Relaxed structures: Mg2FeH6

In Mg2FeH6, every Mg atom was replaced by Ba, Yb or Pb. Each began in the structure of Mg2FeH6, and the atoms and the lattice relaxed within its symmetry.

Mg2FeH6 (Fm-3m), relaxed in HSE06 (VASP):
{"group": "Fm-3m", "cell": {"a": 6.332}, "sites": [["Fe", "4a", 0, 0, 0], ["H", "24e", 0, 0, 0.2452], ["Mg", "8c", 0.25, 0.25, 0.25]]}

Mg2FeH6 (Fm-3m), relaxed in LDA (GPAW):
{"group": "Fm-3m", "cell": {"a": 6.27}, "sites": [["Fe", "4a", 0, 0, 0], ["H", "24e", 0, 0, 0.2459], ["Mg", "8c", 0.25, 0.25, 0.25]]}

Mg2FeH6 (Fm-3m), relaxed in SCAN (VASP):
{"group": "Fm-3m", "cell": {"a": 6.325}, "sites": [["Fe", "4a", 0, 0, 0], ["H", "24e", 0, 0, 0.2444], ["Mg", "8c", 0.25, 0.25, 0.25]]}

Ba2FeH6 (Fm-3m), relaxed in PBEsol (VASP):
{"group": "Fm-3m", "cell": {"a": 7.751}, "sites": [["Ba", "8c", 0.25, 0.25, 0.25], ["Fe", "4a", 0, 0, 0], ["H", "24e", 0, 0, 0.2082]]}

Ba2FeH6 (Fm-3m), relaxed in r2SCAN (VASP):
{"group": "Fm-3m", "cell": {"a": 7.843}, "sites": [["Ba", "8c", 0.25, 0.25, 0.25], ["Fe", "4a", 0, 0, 0], ["H", "24e", 0, 0, 0.208]]}

Yb2FeH6 (Fm-3m), relaxed in PBEsol (VASP):
{"group": "Fm-3m", "cell": {"a": 6.783}, "sites": [["Fe", "4a", 0, 0, 0], ["H", "24e", 0, 0, 0.234], ["Yb", "8c", 0.25, 0.25, 0.25]]}

Yb2FeH6 (Fm-3m), relaxed in r2SCAN (VASP):
{"group": "Fm-3m", "cell": {"a": 6.832}, "sites": [["Fe", "4a", 0, 0, 0], ["H", "24e", 0, 0, 0.2328], ["Yb", "8c", 0.25, 0.25, 0.25]]}

Pb2FeH6 (Fm-3m), unstable to distortion according to a learned potential, relaxed in HSE06 (VASP):
{"group": "Fm-3m", "cell": {"a": 7.327}, "sites": [["Fe", "4a", 0, 0, 0], ["H", "24e", 0, 0, 0.2212], ["Pb", "8c", 0.25, 0.25, 0.25]]}

Pb2FeH6 (Fm-3m), unstable to distortion according to a learned potential, relaxed in PBEsol (VASP):
{"group": "Fm-3m", "cell": {"a": 7.272}, "sites": [["Fe", "4a", 0, 0, 0], ["H", "24e", 0, 0, 0.2206], ["Pb", "8c", 0.25, 0.25, 0.25]]}

Pb2FeH6 (Fm-3m), unstable to distortion according to a learned potential, relaxed in r2SCAN (VASP):
{"group": "Fm-3m", "cell": {"a": 7.352}, "sites": [["Fe", "4a", 0, 0, 0], ["H", "24e", 0, 0, 0.2185], ["Pb", "8c", 0.25, 0.25, 0.25]]}

Pb2FeH6 (Fm-3m), unstable to distortion according to a learned potential, relaxed in LDA (GPAW):
{"group": "Fm-3m", "cell": {"a": 7.191}, "sites": [["Fe", "4a", 0, 0, 0], ["H", "24e", 0, 0, 0.2219], ["Pb", "8c", 0.25, 0.25, 0.25]]}

Pb2FeH6 (Fm-3m), unstable to distortion according to a learned potential, relaxed in SCAN (VASP):
{"group": "Fm-3m", "cell": {"a": 7.319}, "sites": [["Fe", "4a", 0, 0, 0], ["H", "24e", 0, 0, 0.2196], ["Pb", "8c", 0.25, 0.25, 0.25]]}
